Crystal record: TaPdS2 (R-3m)

TaPdS2 was built from VPdS2 (R-3m) by replacing V by Ta.

Method
The DFT code relaxed the cell in PBEsol, with the DFT code's soft PAW datasets, plane waves to 420 eV, Gaussian smearing of 0.1 eV. A copy was also relaxed with the hybrid HSE06.

Computing times, on virtual CPUs of a shared AMD EPYC server
Method | k-points | One run
PBEsol | 13×13×13 | 38 s on 1 CPU
r2SCAN | 13×13×13 | 73 s on 1 CPU
HSE06 | 11×11×11 | 42 s on 8 CPUs
One run is the wall time to compute the 4-atom cell from scratch, at fixed geometry with those k-points, plus any analysis of its bands, orbitals and charges, which differs between methods.

The formation energy's elemental references include the S8 molecule. The plasma energy is the unscreened one, from the bands' slopes on the Fermi surface, which was sampled on a fine grid of its own, and not on the k-mesh. It is not the plasmon's energy, which is shifted by transitions between bands. Among metals that have been measured, Drude fits to optical data mostly come within 10% of such values for simple and noble metals. They are up to about 40% lower for transition metals and their compounds, and lower still for strongly correlated ones. The mean over directions is a root mean square, and can be far from the value in any one direction: here the values in the basal plane and along c differ by a factor of up to 1.8. Spin-orbit coupling can matter with Ta: in tests on metals with 5d elements, it lowered the plasma energy by 5% typically and 17% at most. The resistivity is only the part that phonons cause in a perfect, ordered crystal, by the Boltzmann equation with harmonic phonons and no thermal expansion. In tests, half of 74 compounds measured 1.1 to 2 times r2SCAN's value, or 1.2 to 2.1 times PBEsol's, in part from their defects. A quarter measured more, carbides often several times as much, and a few about a third less than was computed. Spin-orbit coupling is left out, and can matter with Ta: in tests with Ta, W, Re, Ir and Pt, leaving it out put the resistivity 4 to 36% low. The mean over directions is the inverse of the mean conductivity, and is near a polycrystal's value. HSE06 tends to make a metal's bands too wide and its moments too large, so a GGA is often nearer to measurement.

Structure
The crystal is trigonal (R-3m). Its primitive cell in POSCAR format:
TaPdS2
1.0
-1.5979 2.7676 0
1.5979 2.7676 0
-1.5979 -0.9225 -7.7509
S Ta Pd
2 1 1
Direct
0.0975 0.8049 0.7074
0.9025 0.1951 0.2926
0.5 0 0.5
0 0 0

Stability
At 0 K, PBEsol finds no imaginary vibration in a supercell of 500 atoms, though r2SCAN in a DFT program finds an imaginary vibration in a supercell of 500 atoms, which may only come from too few k-points.

Properties
Property | PBEsol | HSE06
Formation energy (eV/atom) | −0.786 | −0.849
Volume per atom (Å³) | 17.14 | 17.73
Resistivity from phonons at 300 K (mean over directions), in μΩ cm | 39.5 | n/a
Drude plasma energy (mean over directions), in eV | 3.62 | n/a

It has no band gap in PBEsol, and the states at the Fermi level are mainly Pd d and Ta d. It has none in HSE06 either.